Ta10Ge5Si (I422)

The starting structure is that of Ta5Ge3 (I4/mcm), with 1/6 of the Ge replaced by Si in one ordered arrangement.

The geometry is from r2SCAN (our DFT code, 500 eV cutoff) under symmetry constraints. Values from PBEsol (our DFT code), the machine-learned potential PET-OMat-S and the hybrid HSE06 (our DFT code) follow a separate relaxation.

Computing times, on virtual CPUs of a shared AMD EPYC server
Method | k-points | One run
r2SCAN (our DFT code) | 6×6×6 | 2.2 min on 1 CPU
r2SCAN (GPAW) | 6×6×6 | not given
PBEsol (our DFT code) | 6×6×6 | 2.6 min on 1 CPU
r2SCAN+rVV10 (our DFT code) | 6×6×6 | 56 s on 2 CPUs
HSE06 (our DFT code) | 6×6×6 | 77 s on 16 CPUs
PET-OMat-S | n/a | under 1 s on 1 CPU
One run is the wall time to compute the 16-atom cell from scratch, at fixed geometry with those k-points, plus any analysis of its bands, orbitals and charges, which differs between methods.

HSE06 tends to make a metal's bands too wide and its moments too large, so a GGA is often nearer to measurement. The density of states is a broadened average over interpolated bands, and can be 20% or more from the value at the Fermi level itself.

data_Ta10Ge5Si
_symmetry_space_group_name_H-M 'I422'
_symmetry_Int_Tables_number 97
_cell_length_a 6.607
_cell_length_b 6.607
_cell_length_c 12.023
_cell_angle_alpha 90
_cell_angle_beta 90
_cell_angle_gamma 90
loop_
_atom_site_label
_atom_site_fract_x
_atom_site_fract_y
_atom_site_fract_z
Si1 0 0 0
Ge1 0.3647 0.1353 0.25
Ge2 0 0 0.5
Ta1 0.159 0.3351 0.0955
Ta2 0 0 0.248

Formation energy (eV/atom): r2SCAN gives −0.446, PBEsol gives −0.460, PET-OMat-S gives −0.385, HSE06 gives −0.527
Bulk modulus (GPa): PBEsol gives 217, PET-OMat-S gives 199, HSE06 gives 221
Density of states within 0.4 eV of E_F (states/eV per atom): r2SCAN gives 0.37, PBEsol gives 0.39, HSE06 gives 0.32
Shear modulus (GPa): PBEsol gives 123, PET-OMat-S gives 119, HSE06 gives 130

At 0 K, PBEsol finds no imaginary vibration at the zone centre.